Relaxed structures: Hf3S2Se2Te2

In Hf3S2Se2Te2, a fraction x of the Hf atoms was replaced by Zr. Every composition used one cell of 9 atoms with 3 of these sites, and the atoms and the lattice relaxed.

Hf3S2Se2Te2 (C2/m), relaxed in r2SCAN+D3(BJ) (our DFT code):
{"group": "C2/m", "cell": {"a": 14.961, "b": 3.772, "c": 8.967, "beta": 107.26}, "sites": [["Hf", "2a", 0, 0, 0], ["Hf", "4i", 0.1701, 0.5, 0.3435], ["S", "4i", 0.2109, 0.5, 0.6355], ["Se", "4i", 0.0389, 0, 0.3125], ["Te", "4i", 0.1448, 0.5, 0.0102]]}

Hf3S2Se2Te2 (C2/m), relaxed in rVV10 (our DFT code):
{"group": "C2/m", "cell": {"a": 15.04, "b": 3.804, "c": 8.964, "beta": 106.47}, "sites": [["Hf", "2a", 0, 0, 0], ["Hf", "4i", 0.1695, 0.5, 0.3447], ["S", "4i", 0.211, 0.5, 0.6387], ["Se", "4i", 0.0371, 0, 0.316], ["Te", "4i", 0.1457, 0.5, 0.0072]]}

Hf3S2Se2Te2 (C2/m), relaxed in SCAN+rVV10 (VASP):
{"group": "C2/m", "cell": {"a": 14.969, "b": 3.743, "c": 8.976, "beta": 107.65}, "sites": [["Hf", "2a", 0, 0, 0], ["Hf", "4i", 0.1701, 0.5, 0.344], ["S", "4i", 0.2113, 0.5, 0.6346], ["Se", "4i", 0.0387, 0, 0.3112], ["Te", "4i", 0.1451, 0.5, 0.0113]]}

Hf3S2Se2Te2 (C2/m), relaxed in r2SCAN+D3(BJ)-ATM (our DFT code):
{"group": "C2/m", "cell": {"a": 15.058, "b": 3.779, "c": 9.003, "beta": 107.58}, "sites": [["Hf", "2a", 0, 0, 0], ["Hf", "4i", 0.1703, 0.5, 0.3432], ["S", "4i", 0.2115, 0.5, 0.6348], ["Se", "4i", 0.0398, 0, 0.3119], ["Te", "4i", 0.144, 0.5, 0.0106]]}

Hf3S2Se2Te2 (C2/m), relaxed in HSE06+D3(BJ) (our DFT code):
{"group": "C2/m", "cell": {"a": 14.342, "b": 3.721, "c": 8.736, "beta": 105.6}, "sites": [["Hf", "2a", 0, 0, 0], ["Hf", "4i", 0.1688, 0.5, 0.3437], ["S", "4i", 0.2071, 0.5, 0.6397], ["Se", "4i", 0.0325, 0, 0.3163], ["Te", "4i", 0.1494, 0.5, 0.0076]]}

Hf3S2Se2Te2 (C2/m), relaxed in rev-vdW-DF2 (CP2K):
{"group": "C2/m", "cell": {"a": 15.064, "b": 3.752, "c": 8.917, "beta": 107.39}, "sites": [["Hf", "2a", 0, 0, 0], ["Hf", "4i", 0.1702, 0.5, 0.344], ["S", "4i", 0.2113, 0.5, 0.638], ["Se", "4i", 0.0384, 0, 0.3155], ["Te", "4i", 0.1451, 0.5, 0.0066]]}

Hf2ZrS2Se2Te2 (C2/m), relaxed in rVV10 (our DFT code):
{"group": "C2/m", "cell": {"a": 15.076, "b": 3.791, "c": 8.97, "beta": 106.26}, "sites": [["Hf", "4i", 0.1695, 0.5, 0.3453], ["S", "4i", 0.211, 0.5, 0.639], ["Se", "4i", 0.0376, 0, 0.3184], ["Te", "4i", 0.1474, 0.5, 0.0077], ["Zr", "2a", 0, 0, 0]]}

Hf2ZrS2Se2Te2 (C2/m), relaxed in SCAN+rVV10 (VASP):
{"group": "C2/m", "cell": {"a": 15.058, "b": 3.735, "c": 8.983, "beta": 107.34}, "sites": [["Hf", "4i", 0.1706, 0.5, 0.3446], ["S", "4i", 0.2114, 0.5, 0.6346], ["Se", "4i", 0.0405, 0, 0.3151], ["Te", "4i", 0.1474, 0.5, 0.0118], ["Zr", "2a", 0, 0, 0]]}

Hf2ZrS2Se2Te2 (C2/m), relaxed in r2SCAN+D3(BJ)-ATM (our DFT code):
{"group": "C2/m", "cell": {"a": 15.062, "b": 3.769, "c": 9.008, "beta": 107.24}, "sites": [["Hf", "4i", 0.1703, 0.5, 0.3441], ["S", "4i", 0.2113, 0.5, 0.6351], ["Se", "4i", 0.0401, 0, 0.3143], ["Te", "4i", 0.1463, 0.5, 0.0118], ["Zr", "2a", 0, 0, 0]]}

Hf2ZrS2Se2Te2 (C2/m), relaxed in HSE06+D3(BJ) (our DFT code):
{"group": "C2/m", "cell": {"a": 14.304, "b": 3.706, "c": 8.748, "beta": 105.39}, "sites": [["Hf", "4i", 0.1687, 0.5, 0.3444], ["S", "4i", 0.2064, 0.5, 0.6396], ["Se", "4i", 0.0322, 0, 0.3175], ["Te", "4i", 0.1514, 0.5, 0.0085], ["Zr", "2a", 0, 0, 0]]}

Hf2ZrS2Se2Te2 (C2/m), relaxed in rev-vdW-DF2 (CP2K):
{"group": "C2/m", "cell": {"a": 15.164, "b": 3.731, "c": 8.917, "beta": 107.21}, "sites": [["Hf", "4i", 0.1701, 0.5, 0.3449], ["S", "4i", 0.2118, 0.5, 0.6388], ["Se", "4i", 0.0395, 0, 0.319], ["Te", "4i", 0.1469, 0.5, 0.0066], ["Zr", "2a", 0, 0, 0]]}

HfZr2S2Se2Te2 (Cm), relaxed in rVV10 (our DFT code):
{"group": "Cm", "cell": {"a": 15.026, "b": 3.806, "c": 8.975, "beta": 106.0}, "sites": [["Hf", "2a", 0.1696, 0.5, 0.3463], ["S", "2a", 0.2097, 0.5, 0.6381], ["S", "2a", 0.2881, 0, 0.3586], ["Se", "2a", 0.0371, 0, 0.3179], ["Se", "2a", 0.4645, 0.5, 0.6831], ["Te", "2a", 0.1473, 0.5, 0.0078], ["Te", "2a", 0.3524, 0, 0.993], ["Zr", "2a", 0.0001, 0, 0.0004], ["Zr", "2a", 0.3312, 0, 0.6548]]}

HfZr2S2Se2Te2 (Cm), relaxed in SCAN+rVV10 (VASP):
{"group": "Cm", "cell": {"a": 14.937, "b": 3.763, "c": 8.987, "beta": 106.76}, "sites": [["Hf", "2a", 0.1702, 0.5, 0.3457], ["S", "2a", 0.2089, 0.5, 0.6336], ["S", "2a", 0.2875, 0, 0.3612], ["Se", "2a", 0.0391, 0, 0.3144], ["Se", "2a", 0.4634, 0.5, 0.6868], ["Te", "2a", 0.1475, 0.5, 0.0122], ["Te", "2a", 0.3523, 0, 0.9894], ["Zr", "2a", 0.0003, 0, 0.001], ["Zr", "2a", 0.3308, 0, 0.6557]]}

HfZr2S2Se2Te2 (Cm), relaxed in HSE06+D3(BJ) (our DFT code):
{"group": "Cm", "cell": {"a": 14.265, "b": 3.714, "c": 8.743, "beta": 105.16}, "sites": [["Hf", "2a", 0.1686, 0.5, 0.3451], ["S", "2a", 0.2056, 0.5, 0.6393], ["S", "2a", 0.2928, 0, 0.3582], ["Se", "2a", 0.0317, 0, 0.3176], ["Se", "2a", 0.4696, 0.5, 0.6835], ["Te", "2a", 0.1513, 0.5, 0.0083], ["Te", "2a", 0.3483, 0, 0.992], ["Zr", "2a", 0, 0, 0.0005], ["Zr", "2a", 0.332, 0, 0.6556]]}

Zr3S2Se2Te2 (C2/m), relaxed in r2SCAN+D3(BJ) (our DFT code):
{"group": "C2/m", "cell": {"a": 14.87, "b": 3.795, "c": 8.976, "beta": 106.28}, "sites": [["S", "4i", 0.2105, 0.5, 0.6376], ["Se", "4i", 0.0363, 0, 0.3131], ["Te", "4i", 0.1469, 0.5, 0.0102], ["Zr", "2a", 0, 0, 0], ["Zr", "4i", 0.1691, 0.5, 0.3449]]}

Zr3S2Se2Te2 (C2/m), relaxed in rVV10 (our DFT code):
{"group": "C2/m", "cell": {"a": 14.978, "b": 3.821, "c": 8.979, "beta": 105.74}, "sites": [["S", "4i", 0.2106, 0.5, 0.6406], ["Se", "4i", 0.035, 0, 0.3165], ["Te", "4i", 0.1475, 0.5, 0.0071], ["Zr", "2a", 0, 0, 0], ["Zr", "4i", 0.1688, 0.5, 0.3462]]}

Zr3S2Se2Te2 (C2/m), relaxed in SCAN+rVV10 (VASP):
{"group": "C2/m", "cell": {"a": 14.921, "b": 3.791, "c": 9.017, "beta": 106.53}, "sites": [["S", "4i", 0.2108, 0.5, 0.6366], ["Se", "4i", 0.0362, 0, 0.3121], ["Te", "4i", 0.1472, 0.5, 0.0109], ["Zr", "2a", 0, 0, 0], ["Zr", "4i", 0.1691, 0.5, 0.3447]]}

Zr3S2Se2Te2 (C2/m), relaxed in r2SCAN+D3(BJ)-ATM (our DFT code):
{"group": "C2/m", "cell": {"a": 14.965, "b": 3.802, "c": 9.011, "beta": 106.59}, "sites": [["S", "4i", 0.2111, 0.5, 0.6369], ["Se", "4i", 0.0372, 0, 0.3125], ["Te", "4i", 0.1462, 0.5, 0.0107], ["Zr", "2a", 0, 0, 0], ["Zr", "4i", 0.1693, 0.5, 0.3446]]}

Zr3S2Se2Te2 (C2/m), relaxed in HSE06+D3(BJ) (our DFT code):
{"group": "C2/m", "cell": {"a": 14.232, "b": 3.722, "c": 8.732, "beta": 104.92}, "sites": [["S", "4i", 0.2064, 0.5, 0.6416], ["Se", "4i", 0.0299, 0, 0.3167], ["Te", "4i", 0.1515, 0.5, 0.0076], ["Zr", "2a", 0, 0, 0], ["Zr", "4i", 0.1679, 0.5, 0.3452]]}

Zr3S2Se2Te2 (C2/m), relaxed in rev-vdW-DF2 (CP2K):
{"group": "C2/m", "cell": {"a": 15.007, "b": 3.771, "c": 8.941, "beta": 106.56}, "sites": [["S", "4i", 0.2104, 0.5, 0.6406], ["Se", "4i", 0.0356, 0, 0.3164], ["Te", "4i", 0.1473, 0.5, 0.0062], ["Zr", "2a", 0, 0, 0], ["Zr", "4i", 0.1692, 0.5, 0.3455]]}
